Relaxed structures: SnPt3Te8

Biaxial strain was applied to SnPt3Te8 in the (010) plane. Positive strain is tensile. Indices refer to the conventional cell of the ordered crystal (P2/m). On the hexagonal axes of the simpler crystal in which Sn and Pt aren't told apart, (010) is of the type {11-20}. The atoms and the rest of the lattice relaxed, so that the only stress is the imposed one.

SnPt3Te8 (P2/m), relaxed in PBEsol (VASP) (doubtful: it relaxed to a cell whose proportions differ from the given one's by over 8%):
{"group": "P2/m", "cell": {"a": 7.081, "b": 4.078, "c": 10.685, "beta": 90.66}, "sites": [["Pt", "1a", 0, 0, 0], ["Pt", "1c", 0, 0, 0.5], ["Pt", "1h", 0.5, 0.5, 0.5], ["Sn", "1e", 0.5, 0.5, 0], ["Te", "2m", 0.3087, 0, 0.1518], ["Te", "2m", 0.3341, 0, 0.625], ["Te", "2n", 0.1412, 0.5, 0.8617], ["Te", "2n", 0.1641, 0.5, 0.377]]}

SnPt3Te8 (P2/m), -1.5% biaxial strain in the (010) plane, relaxed in r2SCAN (VASP):
{"group": "P2/m", "cell": {"a": 6.943, "b": 4.099, "c": 11.497, "beta": 90.8}, "sites": [["Pt", "1a", 0, 0, 0], ["Pt", "1c", 0, 0, 0.5], ["Pt", "1h", 0.5, 0.5, 0.5], ["Sn", "1e", 0.5, 0.5, 0], ["Te", "2m", 0.3142, 0, 0.1434], ["Te", "2m", 0.3375, 0, 0.6186], ["Te", "2n", 0.1404, 0.5, 0.8702], ["Te", "2n", 0.1617, 0.5, 0.3827]]}

SnPt3Te8 (P2/m), -1.5% biaxial strain in the (010) plane, relaxed in PBEsol (VASP) (doubtful: it relaxed to a cell whose proportions differ from the given one's by over 8%):
{"group": "P2/m", "cell": {"a": 6.973, "b": 4.117, "c": 10.533, "beta": 90.67}, "sites": [["Pt", "1a", 0, 0, 0], ["Pt", "1c", 0, 0, 0.5], ["Pt", "1h", 0.5, 0.5, 0.5], ["Sn", "1e", 0.5, 0.5, 0], ["Te", "2m", 0.3116, 0, 0.1537], ["Te", "2m", 0.3363, 0, 0.6273], ["Te", "2n", 0.1405, 0.5, 0.8604], ["Te", "2n", 0.1623, 0.5, 0.3759]]}

SnPt3Te8 (P2/m), -3% biaxial strain in the (010) plane, relaxed in r2SCAN (VASP):
{"group": "P2/m", "cell": {"a": 6.837, "b": 4.132, "c": 11.322, "beta": 90.8}, "sites": [["Pt", "1a", 0, 0, 0], ["Pt", "1c", 0, 0, 0.5], ["Pt", "1h", 0.5, 0.5, 0.5], ["Sn", "1e", 0.5, 0.5, 0], ["Te", "2m", 0.3168, 0, 0.146], ["Te", "2m", 0.3395, 0, 0.6209], ["Te", "2n", 0.1393, 0.5, 0.8685], ["Te", "2n", 0.1595, 0.5, 0.3809]]}

SnPt3Te8 (P2/m), -3% biaxial strain in the (010) plane, relaxed in PBEsol (VASP) (doubtful: it relaxed to a cell whose proportions differ from the given one's by over 8%):
{"group": "P2/m", "cell": {"a": 6.866, "b": 4.159, "c": 10.373, "beta": 90.67}, "sites": [["Pt", "1a", 0, 0, 0], ["Pt", "1c", 0, 0, 0.5], ["Pt", "1h", 0.5, 0.5, 0.5], ["Sn", "1e", 0.5, 0.5, 0], ["Te", "2m", 0.3144, 0, 0.1553], ["Te", "2m", 0.3382, 0, 0.6295], ["Te", "2n", 0.1399, 0.5, 0.8592], ["Te", "2n", 0.1606, 0.5, 0.3747]]}

SnPt3Te8 (P2/m), -4.5% biaxial strain in the (010) plane, relaxed in r2SCAN (VASP):
{"group": "P2/m", "cell": {"a": 6.731, "b": 4.169, "c": 11.147, "beta": 90.8}, "sites": [["Pt", "1a", 0, 0, 0], ["Pt", "1c", 0, 0, 0.5], ["Pt", "1h", 0.5, 0.5, 0.5], ["Sn", "1e", 0.5, 0.5, 0], ["Te", "2m", 0.3192, 0, 0.1485], ["Te", "2m", 0.3416, 0, 0.6232], ["Te", "2n", 0.1382, 0.5, 0.8668], ["Te", "2n", 0.1573, 0.5, 0.3792]]}

SnPt3Te8 (P2/m), -4.5% biaxial strain in the (010) plane, relaxed in PBEsol (VASP) (doubtful: it relaxed to a cell whose proportions differ from the given one's by over 8%):
{"group": "P2/m", "cell": {"a": 6.76, "b": 4.203, "c": 10.212, "beta": 90.67}, "sites": [["Pt", "1a", 0, 0, 0], ["Pt", "1c", 0, 0, 0.5], ["Pt", "1h", 0.5, 0.5, 0.5], ["Sn", "1e", 0.5, 0.5, 0], ["Te", "2m", 0.3168, 0, 0.1567], ["Te", "2m", 0.3398, 0, 0.6315], ["Te", "2n", 0.1394, 0.5, 0.8582], ["Te", "2n", 0.1591, 0.5, 0.3736]]}

SnPt3Te8 (P2/m), -4.5% biaxial strain in the (010) plane, other dimensions held, relaxed in r2SCAN (VASP):
{"group": "P2/m", "cell": {"a": 6.731, "b": 4.068, "c": 11.147, "beta": 90.8}, "sites": [["Pt", "1a", 0, 0, 0], ["Pt", "1c", 0, 0, 0.5], ["Pt", "1h", 0.5, 0.5, 0.5], ["Sn", "1e", 0.5, 0.5, 0], ["Te", "2m", 0.3182, 0, 0.1495], ["Te", "2m", 0.3398, 0, 0.6251], ["Te", "2n", 0.1407, 0.5, 0.8649], ["Te", "2n", 0.1593, 0.5, 0.3775]]}

SnPt3Te8 (P2/m), -4.5% biaxial strain in the (010) plane, other dimensions held, relaxed in PBEsol (VASP) (doubtful: it relaxed to a cell whose proportions differ from the given one's by over 8%):
{"group": "P2/m", "cell": {"a": 6.76, "b": 4.079, "c": 10.212, "beta": 90.67}, "sites": [["Pt", "1a", 0, 0, 0], ["Pt", "1c", 0, 0, 0.5], ["Pt", "1h", 0.5, 0.5, 0.5], ["Sn", "1e", 0.5, 0.5, 0], ["Te", "2m", 0.3159, 0, 0.1572], ["Te", "2m", 0.3382, 0, 0.634], ["Te", "2n", 0.1422, 0.5, 0.8562], ["Te", "2n", 0.1609, 0.5, 0.3722]]}
